Relaxed structures: VMo

Films of VMo with (110) faces were cut to different thicknesses. Each has the bulk's composition, and bare surfaces. The in-plane lattice was held at the bulk's, and all atoms relaxed.

VMo (Fd-3m), relaxed in r2SCAN+D3(BJ)-ATM:
{"group": "Fd-3m", "origin": 2, "cell": {"a": 6.112}, "sites": [["Mo", "8b", 0.125, 0.125, 0.625], ["V", "8a", 0.125, 0.125, 0.125]]}

The (110) surface of VMo (Fd-3m), 4.3 Å film, relaxed in r2SCAN:
8
Lattice="4.3331 0 0 0 6.1279 0 0 0 15.1515" pbc="T T F"
V 2.167 0.007 6.64
V 0 1.525 6.64
Mo 2.167 3.067 6.558
Mo 0 4.593 6.558
V 0 3.071 8.512
V 2.167 4.589 8.512
Mo 0 0.003 8.594
Mo 2.167 1.529 8.594

The (110) surface of VMo (Fd-3m), 4.3 Å film, relaxed in PBEsol:
8
Lattice="4.3031 0 0 0 6.0855 0 0 0 15.1515" pbc="T T F"
Mo 2.152 3.039 6.562
Mo 0 4.568 6.562
V 2.152 0.008 6.656
V 0 1.513 6.656
V 0 3.051 8.495
V 2.152 4.556 8.495
Mo 2.152 1.526 8.59
Mo 0 6.081 8.59

The (110) surface of VMo (Fd-3m), 4.3 Å film, relaxed in r2SCAN+D3(BJ)-ATM:
8
Lattice="4.3222 0 0 0 6.1125 0 0 0 15.1515" pbc="T T F"
V 2.161 0.008 6.635
V 0 1.52 6.635
Mo 2.161 3.056 6.552
Mo 0 4.584 6.552
V 0 3.065 8.517
V 2.161 4.576 8.517
Mo 0 0 8.6
Mo 2.161 1.528 8.6

The (110) surface of VMo (Fd-3m), 8.6 Å film, relaxed in r2SCAN:
16
Lattice="4.3331 0 0 0 6.1279 0 0 0 19.4546" pbc="T T F"
Mo 2.167 3.063 6.543
Mo 0 4.597 6.543
V 0 1.536 6.556
V 2.167 6.124 6.556
Mo 0 0.002 8.644
Mo 2.167 1.53 8.644
V 0 3.068 8.618
V 2.167 4.591 8.618
V 2.167 0.005 10.837
V 0 1.527 10.837
Mo 2.167 3.066 10.81
Mo 0 4.594 10.81
Mo 2.167 1.533 12.911
V 0 3.06 12.899
V 2.167 4.599 12.899
Mo 0 6.127 12.911

The (110) surface of VMo (Fd-3m), 8.6 Å film, relaxed in PBEsol:
16
Lattice="4.3031 0 0 0 6.0855 0 0 0 19.4546" pbc="T T F"
V 0 1.526 6.579
Mo 2.152 3.043 6.564
Mo 0 4.564 6.564
V 2.152 6.081 6.579
V 0 3.046 8.624
V 2.152 4.561 8.624
Mo 0 0.003 8.653
Mo 2.152 1.518 8.653
V 2.152 0.004 10.83
V 0 1.518 10.83
Mo 2.152 3.046 10.802
Mo 0 4.561 10.802
Mo 0 0 12.89
Mo 2.152 1.521 12.89
V 0 3.038 12.875
V 2.152 4.568 12.875

The (110) surface of VMo (Fd-3m), 8.6 Å film, relaxed in r2SCAN+D3(BJ)-ATM:
16
Lattice="4.3222 0 0 0 6.1125 0 0 0 19.4546" pbc="T T F"
Mo 2.161 3.054 6.546
Mo 0 4.586 6.546
V 0 1.531 6.559
V 2.161 6.11 6.559
Mo 0 0.002 8.648
Mo 2.161 1.526 8.648
V 0 3.061 8.622
V 2.161 4.58 8.622
V 2.161 0.004 10.833
V 0 1.524 10.833
Mo 2.161 3.059 10.807
Mo 0 4.582 10.807
Mo 2.161 1.53 12.909
V 0 3.054 12.896
V 2.161 4.587 12.896
Mo 0 6.11 12.909

The (110) surface of VMo (Fd-3m), 12.9 Å film, relaxed in r2SCAN:
24
Lattice="4.3331 0 0 0 6.1279 0 0 0 23.7577" pbc="T T F"
V 0 1.541 6.53
Mo 2.167 3.068 6.531
Mo 0 4.592 6.531
V 2.167 6.119 6.53
Mo 0 0.001 8.632
Mo 2.167 1.531 8.632
V 0 3.067 8.601
V 2.167 4.593 8.601
V 2.167 0 10.802
V 0 1.532 10.802
Mo 2.167 3.066 10.798
Mo 0 4.594 10.798
Mo 0 0.002 12.96
Mo 2.167 1.53 12.96
V 0 3.064 12.956
V 2.167 4.596 12.956
Mo 2.167 3.065 15.126
Mo 0 4.595 15.126
V 2.167 0.003 15.156
V 0 1.529 15.156
Mo 0 0.004 17.227
Mo 2.167 1.528 17.227
V 0 3.055 17.227
V 2.167 4.605 17.227

The (110) surface of VMo (Fd-3m), 12.9 Å film, relaxed in PBEsol:
24
Lattice="4.3031 0 0 0 6.0855 0 0 0 23.7577" pbc="T T F"
V 0 1.529 6.57
Mo 2.152 3.047 6.565
Mo 0 4.56 6.565
V 2.152 6.078 6.57
V 0 3.046 8.626
V 2.152 4.561 8.626
Mo 0 0.001 8.655
Mo 2.152 1.52 8.655
V 0 1.523 10.811
Mo 2.152 3.045 10.805
Mo 0 4.562 10.805
V 2.152 6.084 10.811
V 0 3.042 12.947
V 2.152 4.565 12.947
Mo 0 0.002 12.952
Mo 2.152 1.519 12.952
V 2.152 0.003 15.132
V 0 1.519 15.132
Mo 2.152 3.044 15.103
Mo 0 4.563 15.103
Mo 0 0.004 17.192
Mo 2.152 1.517 17.192
V 0 3.035 17.187
V 2.152 4.572 17.187

The (110) surface of VMo (Fd-3m), 12.9 Å film, relaxed in r2SCAN+D3(BJ)-ATM:
24
Lattice="4.3222 0 0 0 6.1125 0 0 0 23.7577" pbc="T T F"
V 0 1.536 6.54
Mo 2.161 3.058 6.539
Mo 0 4.582 6.539
V 2.161 6.105 6.54
Mo 0 0.001 8.64
Mo 2.161 1.527 8.64
V 0 3.059 8.611
V 2.161 4.581 8.611
V 2.161 0 10.805
V 0 1.529 10.805
Mo 2.161 3.059 10.801
Mo 0 4.582 10.801
Mo 0 0.002 12.957
Mo 2.161 1.526 12.957
V 0 3.056 12.953
V 2.161 4.585 12.953
V 2.161 0.003 15.147
V 0 1.525 15.147
Mo 2.161 3.057 15.117
Mo 0 4.584 15.117
Mo 0 0.002 17.219
Mo 2.161 1.526 17.219
V 0 3.049 17.218
V 2.161 4.592 17.218

The (110) surface of VMo (Fd-3m), 17.2 Å film, relaxed in r2SCAN:
32
Lattice="4.3331 0 0 0 6.1279 0 0 0 28.0608" pbc="T T F"
V 0 1.541 6.509
Mo 2.167 3.067 6.51
Mo 0 4.593 6.51
V 2.167 6.119 6.509
Mo 0 0.002 8.614
Mo 2.167 1.53 8.614
V 0 3.066 8.586
V 2.167 4.594 8.586
V 0 1.533 10.781
Mo 2.167 3.065 10.781
Mo 0 4.595 10.781
V 2.167 6.127 10.781
Mo 0 0 12.948
Mo 2.167 1.532 12.948
V 0 3.066 12.939
V 2.167 4.594 12.939
V 2.167 0.002 15.122
V 0 1.53 15.122
Mo 2.167 3.064 15.113
Mo 0 4.596 15.113
Mo 0 0.001 17.28
Mo 2.167 1.531 17.28
V 0 3.063 17.28
V 2.167 4.597 17.28
Mo 2.167 3.066 19.447
Mo 0 4.594 19.447
V 2.167 0.002 19.475
V 0 1.53 19.475
Mo 0 0.003 21.551
Mo 2.167 1.529 21.551
V 0 3.055 21.552
V 2.167 4.605 21.552

The (110) surface of VMo (Fd-3m), 17.2 Å film, relaxed in PBEsol:
32
Lattice="4.3031 0 0 0 6.0855 0 0 0 28.0608" pbc="T T F"
V 0 1.528 6.564
Mo 2.152 3.045 6.562
Mo 0 4.562 6.562
V 2.152 6.079 6.564
V 0 3.044 8.624
V 2.152 4.563 8.624
Mo 0 0.002 8.653
Mo 2.152 1.519 8.653
V 0 1.523 10.805
Mo 2.152 3.044 10.803
Mo 0 4.562 10.803
V 2.152 6.084 10.805
V 0 3.044 12.947
V 2.152 4.563 12.947
Mo 0 0 12.955
Mo 2.152 1.522 12.955
V 2.152 0.001 15.114
V 0 1.52 15.114
Mo 2.152 3.042 15.106
Mo 0 4.564 15.106
Mo 0 0.002 17.258
Mo 2.152 1.52 17.258
V 0 3.042 17.255
V 2.152 4.565 17.255
V 2.152 0.001 19.436
V 0 1.52 19.436
Mo 2.152 3.045 19.408
Mo 0 4.562 19.408
Mo 0 0.002 21.499
Mo 2.152 1.519 21.499
V 0 3.036 21.496
V 2.152 4.57 21.496

The (110) surface of VMo (Fd-3m), 17.2 Å film, relaxed in r2SCAN+D3(BJ)-ATM:
32
Lattice="4.3222 0 0 0 6.1125 0 0 0 28.0608" pbc="T T F"
V 0 1.535 6.524
Mo 2.161 3.057 6.524
Mo 0 4.583 6.524
V 2.161 6.106 6.524
Mo 0 0.001 8.628
Mo 2.161 1.527 8.628
V 0 3.058 8.601
V 2.161 4.582 8.601
V 0 1.529 10.789
Mo 2.161 3.058 10.789
Mo 0 4.583 10.789
V 2.161 6.112 10.789
V 0 3.058 12.942
V 2.161 4.582 12.942
Mo 0 0 12.95
Mo 2.161 1.528 12.95
V 2.161 0.002 15.119
V 0 1.526 15.119
Mo 2.161 3.056 15.111
Mo 0 4.584 15.111
Mo 0 0.002 17.272
Mo 2.161 1.526 17.272
V 0 3.055 17.271
V 2.161 4.585 17.271
Mo 2.161 3.058 19.432
Mo 0 4.583 19.432
V 2.161 0.002 19.46
V 0 1.526 19.46
Mo 0 0.001 21.537
Mo 2.161 1.527 21.537
V 0 3.049 21.536
V 2.161 4.591 21.536
